Relaxed structures: Li2BiNbO6

A uniaxial stress strained Li2BiNbO6 along [010]. Positive strain is tensile. Indices refer to the conventional cell of the ordered crystal (Amm2). The atoms and the rest of the lattice relaxed, so that the only stress is the imposed one.

Li2BiNbO6 (Amm2), -3% uniaxial strain along [010], relaxed in PBE (VASP):
{"group": "Amm2", "cell": {"a": 5.904, "b": 6.573, "c": 7.843}, "sites": [["Bi", "2b", 0.5, 0, 0.0819], ["Li", "4c", 0.2448, 0, 0.4982], ["Nb", "2a", 0, 0, 0.9164], ["O", "2a", 0, 0, 0.6896], ["O", "2b", 0.5, 0, 0.332], ["O", "8f", 0.2363, 0.1971, 0.9959]]}

Li2BiNbO6 (Amm2), -1.5% uniaxial strain along [010], relaxed in PBE (VASP):
{"group": "Amm2", "cell": {"a": 5.896, "b": 6.675, "c": 7.769}, "sites": [["Bi", "2b", 0.5, 0, 0.0821], ["Li", "4c", 0.2444, 0, 0.4987], ["Nb", "2a", 0, 0, 0.9158], ["O", "2a", 0, 0, 0.6863], ["O", "2b", 0.5, 0, 0.3349], ["O", "8f", 0.2361, 0.1948, 0.9958]]}

Li2BiNbO6 (Amm2), +1.5% uniaxial strain along [010], relaxed in PBE (VASP):
{"group": "Amm2", "cell": {"a": 5.883, "b": 6.878, "c": 7.652}, "sites": [["Bi", "2b", 0.5, 0, 0.0828], ["Li", "4c", 0.2441, 0, 0.4994], ["Nb", "2a", 0, 0, 0.9147], ["O", "2a", 0, 0, 0.681], ["O", "2b", 0.5, 0, 0.34], ["O", "8f", 0.2359, 0.19, 0.9957]]}

Li2BiNbO6 (Amm2), +3% uniaxial strain along [010], relaxed in PBE (VASP):
{"group": "Amm2", "cell": {"a": 5.877, "b": 6.98, "c": 7.603}, "sites": [["Bi", "2b", 0.5, 0, 0.0831], ["Li", "4c", 0.2441, 0, 0.4997], ["Nb", "2a", 0, 0, 0.9142], ["O", "2a", 0, 0, 0.6786], ["O", "2b", 0.5, 0, 0.3422], ["O", "8f", 0.2359, 0.1875, 0.9956]]}

Li2BiNbO6 (Amm2), +3% uniaxial strain along [010], other dimensions held, relaxed in PBE (VASP):
{"group": "Amm2", "cell": {"a": 5.889, "b": 6.98, "c": 7.706}, "sites": [["Bi", "2b", 0.5, 0, 0.0831], ["Li", "4c", 0.2443, 0, 0.4996], ["Nb", "2a", 0, 0, 0.9145], ["O", "2a", 0, 0, 0.6819], ["O", "2b", 0.5, 0, 0.3393], ["O", "8f", 0.236, 0.1873, 0.9955]]}
